Relaxed structures: HfZrS4

In HfZrS4, every Zr atom was replaced by Mo, Sn or W. Each began in the structure of HfZrS4, and the atoms and the lattice relaxed within its symmetry.

HfZrS4 (C2/m), relaxed in rev-vdW-DF2 (VASP):
{"group": "C2/m", "cell": {"a": 13.226, "b": 3.633, "c": 6.293, "beta": 118.41}, "sites": [["Hf", "2d", 0, 0.5, 0.5], ["S", "4i", 0.125, 0, 0.789], ["S", "4i", 0.1255, 0.5, 0.295], ["Zr", "2a", 0, 0, 0]]}

HfWS4 (C2/m), held on the lattice of HfZrS4, relaxed in rev-vdW-DF2 (VASP):
{"group": "C2/m", "cell": {"a": 13.224, "b": 3.635, "c": 6.292, "beta": 118.4}, "sites": [["Hf", "2d", 0, 0.5, 0.5], ["S", "4i", 0.1207, 0.5, 0.9671], ["S", "4i", 0.1226, 0, 0.4452], ["W", "2a", 0, 0, 0]]}
